Computed properties of HfTa2Nb3C6 (P4/mmm)

The starting structure is that of TaC (Fm-3m), with 1/2 of the Ta replaced by Nb and 1/6 of the Ta replaced by Hf in one ordered arrangement.

How was it computed?
The geometry is from r2SCAN (our DFT code, 500 eV cutoff) under symmetry constraints. Values from PBEsol (our DFT code) follow a separate relaxation.

Computing times, on virtual CPUs of a shared Intel Xeon server
Method | k-points | One run
r2SCAN (our DFT code) | 11×11×3 | 82 s on 1 CPU
r2SCAN (VASP) | 11×11×3 | not given
PBEsol (our DFT code) | 11×11×3 | 44 s on 1 CPU
r2SCAN+D3(BJ)-ATM (our DFT code) | 11×11×3 | 63 s on 1 CPU
HSE06 (our DFT code) | 10×10×3 | 85 s on 6 CPUs
HISS (our DFT code) | 10×10×3 | 81 s on 6 CPUs
PBEsol+DMFT (w2dynamics) | 12×12×4 | not given
One run is the wall time to compute the 12-atom cell from scratch, at fixed geometry with those k-points, plus any analysis of its bands, orbitals and charges, which differs between methods. DMFT's k-points and times are for primitive cells, which can have fewer atoms, and one run covers its bands and all the iterations of its loop.

The formation energy's elemental references include diamond-cubic C. The resistivity is only the part that phonons cause in a perfect, ordered crystal, by the Boltzmann equation with harmonic phonons and no thermal expansion. In tests, half of 74 compounds measured 1.1 to 2 times r2SCAN's value, or 1.2 to 2.1 times PBEsol's, in part from their defects. A quarter measured more, carbides often several times as much, and a few about a third less than was computed. Spin-orbit coupling is left out, and can matter with Hf or Ta: in tests with Ta, W, Re, Ir and Pt, leaving it out put the resistivity 4 to 36% low. The mean over directions is the inverse of the mean conductivity, and is near a polycrystal's value.

Where are the atoms?
The crystal is tetragonal (P4/mmm). Its primitive cell in JSON:
{"lattice_angstrom": [[3.1836, 0.0, 0.0], [0.0, 3.1836, 0.0], [0.0, 0.0, 13.4747]], "species": ["C", "C", "C", "C", "C", "C", "Nb", "Nb", "Nb", "Hf", "Ta", "Ta"], "fractional": [[0.0, 0.0, 0.0], [0.5, 0.5, 0.17], [0.0, 0.0, 0.3341], [0.5, 0.5, 0.5], [0.0, 0.0, 0.6659], [0.5, 0.5, 0.83], [0.0, 0.0, 0.8324], [0.0, 0.0, 0.1676], [0.0, 0.0, 0.5], [0.5, 0.5, 0.0], [0.5, 0.5, 0.3345], [0.5, 0.5, 0.6655]]}

What does the calculation predict?
Property | Method and value
Formation energy (eV/atom) | r2SCAN gives −0.786, PBEsol gives −0.716
Volume per atom (Å³) | r2SCAN gives 11.38, PBEsol gives 11.16
Resistivity from phonons at 300 K (mean over directions), in μΩ cm | PBEsol gives 20.1
Bulk modulus (GPa) | PBEsol gives 316

It has no band gap in r2SCAN, and the states at the Fermi level are mainly Nb d and Ta d. It has none in HSE06 or HISS either. Dynamical mean-field theory (PBEsol+DMFT in w2dynamics; U = 3 eV and J = 0.48 eV on Nb d) describes the paramagnet at 600 K. Such results depend on U and J. The paramagnet is a Fermi liquid. It has a mass enhancement of 1.0 and no large unscreened d moment.

What is known of its stability?
At 0 K, PBEsol finds no imaginary vibration in a supercell of 384 atoms.